Relaxed structures: TlSbTeO6

Films of TlSbTeO6 with (11-20) faces were cut to different thicknesses. Each has the bulk's composition, and bare surfaces. The in-plane lattice was held at the bulk's, and all atoms relaxed.

The (11-20) surface of TlSbTeO6 (P312), 5.3 Å film, relaxed in r2SCAN:
18
Lattice="6.2762 0 0 0 9.1135 0 0 0 17.7315" pbc="T T F"
Tl 0.162 4.511 6.282
O 5.633 2.436 7.256
O 3.415 9.086 7.357
O 5.515 6.654 7.47
O 2.696 2.687 7.708
O 2.686 6.514 7.783
Sb 4.34 1.54 8.181
Te 4.238 7.615 8.281
O 0.968 4.525 8.732
O 5.308 9.081 9
Te 2.038 3.058 9.45
Sb 1.936 6.096 9.551
O 3.59 1.958 9.949
O 3.581 7.244 10.024
O 0.761 2.097 10.261
O 2.862 4.529 10.375
O 0.643 6.993 10.475
Tl 6.114 9.068 11.45

The (11-20) surface of TlSbTeO6 (P312), 5.3 Å film, relaxed in PBEsol:
18
Lattice="6.1956 0 0 0 9.1474 0 0 0 17.7315" pbc="T T F"
Tl 0.122 4.537 6.309
O 5.594 2.434 7.231
O 3.36 9.118 7.343
O 5.481 6.684 7.451
O 2.654 2.705 7.696
O 2.643 6.53 7.773
Sb 4.297 1.543 8.173
Te 4.196 7.643 8.276
O 0.917 4.542 8.734
O 5.278 9.116 8.997
Te 2 3.07 9.455
Sb 1.899 6.117 9.559
O 3.553 1.956 9.959
O 3.542 7.279 10.035
O 0.714 2.111 10.28
O 2.835 4.545 10.389
O 0.602 7.008 10.5
Tl 6.073 9.11 11.422

The (11-20) surface of TlSbTeO6 (P312), 5.3 Å film, relaxed in HSE06:
18
Lattice="6.4033 0 0 0 9.0886 0 0 0 17.7315" pbc="T T F"
Tl 0.259 4.482 6.337
O 5.532 2.468 7.098
O 5.419 6.622 7.278
O 3.359 9.063 7.305
O 2.633 2.64 7.776
O 2.627 6.533 7.836
Sb 4.323 1.53 8.073
Te 4.227 7.598 8.17
O 5.333 9.05 8.82
O 1.07 4.506 8.911
Te 2.177 3.053 9.562
Sb 2.081 6.075 9.658
O 3.776 1.989 9.895
O 3.771 7.185 9.955
O 3.045 4.518 10.426
O 0.985 2.078 10.453
O 0.871 7.012 10.633
Tl 6.144 9.027 11.394

The (11-20) surface of TlSbTeO6 (P312), 7.9 Å film, relaxed in r2SCAN:
27
Lattice="6.2762 0 0 0 9.1135 0 0 0 20.3721" pbc="T T F"
O 3.602 2.673 6.157
O 3.425 6.532 6.191
Tl 5.112 4.55 6.515
O 4.364 9.065 7.087
Sb 3.232 1.538 7.545
Te 3.196 7.621 7.597
O 1.945 9.102 7.775
O 2.017 2.723 8.641
O 1.985 6.484 8.619
O 4.303 7.316 9.125
O 4.266 1.735 9.215
O 4.157 4.493 9.443
Te 3.138 3.006 10.186
Sb 3.138 6.04 10.186
Tl 0 9.112 10.186
O 2.119 4.493 10.93
O 2.01 1.735 11.157
O 1.973 7.316 11.247
O 4.26 2.723 11.731
O 4.291 6.484 11.753
O 4.331 9.102 12.597
Sb 3.045 1.538 12.827
Te 3.08 7.621 12.775
O 1.913 9.065 13.285
Tl 1.164 4.55 13.857
O 2.675 2.673 14.215
O 2.851 6.532 14.181

The (11-20) surface of TlSbTeO6 (P312), 7.9 Å film, relaxed in PBEsol:
27
Lattice="6.1956 0 0 0 9.1474 0 0 0 20.3721" pbc="T T F"
O 3.546 2.674 6.135
O 3.389 6.559 6.175
Tl 4.998 4.565 6.55
O 4.335 9.1 7.075
Sb 3.189 1.541 7.539
Te 3.159 7.651 7.592
O 1.892 9.135 7.777
O 1.964 2.733 8.636
O 1.936 6.506 8.612
O 4.279 7.345 9.127
O 4.242 1.743 9.212
O 4.127 4.512 9.435
Tl 0 0.001 10.186
Te 3.098 3.017 10.186
Sb 3.098 6.063 10.186
O 2.069 4.512 10.937
O 1.954 1.743 11.16
O 1.916 7.345 11.245
O 4.231 2.733 11.736
O 4.26 6.506 11.76
O 4.304 9.135 12.596
Sb 3.006 1.541 12.833
Te 3.037 7.651 12.78
O 1.861 9.1 13.297
Tl 1.198 4.565 13.822
O 2.65 2.674 14.238
O 2.807 6.559 14.197

The (11-20) surface of TlSbTeO6 (P312), 10.6 Å film, relaxed in r2SCAN:
36
Lattice="6.2762 0 0 0 9.1135 0 0 0 23.0127" pbc="T T F"
O 3.664 2.69 6.2
O 3.503 6.529 6.229
Tl 5.189 4.551 6.638
O 4.43 9.071 7.189
Sb 3.257 1.54 7.563
Te 3.23 7.625 7.62
O 1.969 9.104 7.686
O 1.95 2.659 8.635
O 1.942 6.546 8.612
O 4.291 7.277 9.171
O 4.236 1.78 9.26
O 4.049 4.503 9.44
Tl 0.044 9.106 10.02
Te 3.036 3.018 10.186
Sb 3.044 6.054 10.201
O 1.948 4.501 10.835
O 2.051 1.688 11.205
O 2.086 7.45 11.263
O 4.19 2.893 11.749
O 4.225 6.245 11.808
O 4.328 9.058 12.178
Sb 3.232 1.497 12.812
Te 3.24 7.574 12.827
Tl 6.233 4.549 12.993
O 2.227 9.059 13.572
O 1.985 2.72 13.842
O 2.04 6.337 13.752
O 4.334 1.989 14.401
O 4.326 7.216 14.378
O 4.307 4.547 15.326
Te 3.046 3.068 15.393
Sb 3.02 6.097 15.449
O 1.846 4.514 15.824
Tl 1.088 9.108 16.374
O 2.773 1.972 16.784
O 2.612 7.247 16.812

The (11-20) surface of TlSbTeO6 (P312), 10.6 Å film, relaxed in PBEsol:
36
Lattice="6.1956 0 0 0 9.1474 0 0 0 23.0127" pbc="T T F"
O 3.612 2.69 6.171
O 3.461 6.556 6.209
Tl 5.072 4.569 6.658
O 4.402 9.105 7.173
Sb 3.217 1.543 7.552
Te 3.191 7.655 7.611
O 1.915 9.138 7.683
O 1.901 2.67 8.623
O 1.892 6.57 8.603
O 4.266 7.305 9.166
O 4.214 1.788 9.251
O 4.023 4.522 9.429
Tl 0.048 9.14 10.014
Te 2.999 3.029 10.18
Sb 3.005 6.077 10.197
O 1.898 4.518 10.833
O 2 1.694 11.202
O 2.031 7.477 11.262
O 4.164 2.903 11.751
O 4.196 6.267 11.811
O 4.298 9.092 12.18
Sb 3.19 1.503 12.816
Te 3.196 7.603 12.833
Tl 6.148 4.567 12.998
O 2.173 9.096 13.584
O 1.929 2.731 13.846
O 1.981 6.362 13.762
O 4.304 1.997 14.409
O 4.295 7.243 14.389
O 4.281 4.564 15.33
Te 3.005 3.081 15.402
Sb 2.979 6.117 15.46
O 1.794 4.531 15.84
Tl 1.124 9.143 16.354
O 2.734 1.982 16.804
O 2.584 7.263 16.842
